Relaxed structures: ScHF2

The amount of O in ScHF2 was varied, by putting it in place of one F atom in cells of 32, 16 and 8 atoms. In each cell the atoms and the lattice relaxed.

ScHF2 (P4/mmm), relaxed in PBEsol (GPAW):
{"group": "P4/mmm", "cell": {"a": 3.998, "c": 3.862}, "sites": [["F", "2f", 0, 0.5, 0], ["H", "1b", 0, 0, 0.5], ["Sc", "1a", 0, 0, 0]]}

O substituting for F in ScHF2 (P4/mmm), 6.25% O, spin-polarized, relaxed in PBEsol (GPAW):
{"group": "Immm", "cell": {"a": 7.96, "b": 7.998, "c": 15.341}, "sites": [["F", "2a", 0, 0, 0], ["F", "2c", 0, 0, 0.5], ["F", "2d", 0, 0.5, 0], ["F", "4i", 0, 0, 0.2323], ["F", "4j", 0, 0.5, 0.2368], ["F", "8k", 0.25, 0.25, 0.25], ["F", "8n", 0.237, 0.2527, 0], ["H", "8m", 0.1996, 0.5, 0.3752], ["H", "8m", 0.2327, 0, 0.3737], ["O", "2b", 0, 0.5, 0.5], ["Sc", "4e", 0.2427, 0.5, 0.5], ["Sc", "4f", 0.25, 0.5, 0], ["Sc", "8m", 0.2496, 0.5, 0.2507]]}

O substituting for F in ScHF2 (P4/mmm), 12.5% O, spin-polarized, relaxed in PBEsol (GPAW):
{"group": "Immm", "cell": {"a": 7.686, "b": 7.96, "c": 8.013}, "sites": [["F", "2b", 0, 0.5, 0.5], ["F", "2c", 0, 0, 0.5], ["F", "2d", 0, 0.5, 0], ["F", "8l", 0, 0.2575, 0.2532], ["H", "8n", 0.2492, 0.2924, 0.5], ["O", "2a", 0, 0, 0], ["Sc", "4g", 0, 0.2414, 0], ["Sc", "4h", 0, 0.252, 0.5]]}

O substituting for F in ScHF2 (P4/mmm), 25% O, relaxed in PBEsol (GPAW) (doubtful):
8
Lattice="3.957 0 3.7713 0.0243 3.9973 3.7469 -3.9083 0 3.7226" pbc="T T T"
F 0.364 1.985 3.872
H -1.623 3.983 5.762
O -1.594 3.983 6.756
Sc -3.504 3.983 7.444
Sc 0.302 3.983 7.438
F 0.389 1.984 7.619
F 2.335 3.983 7.843
H -0.057 3.983 9.342
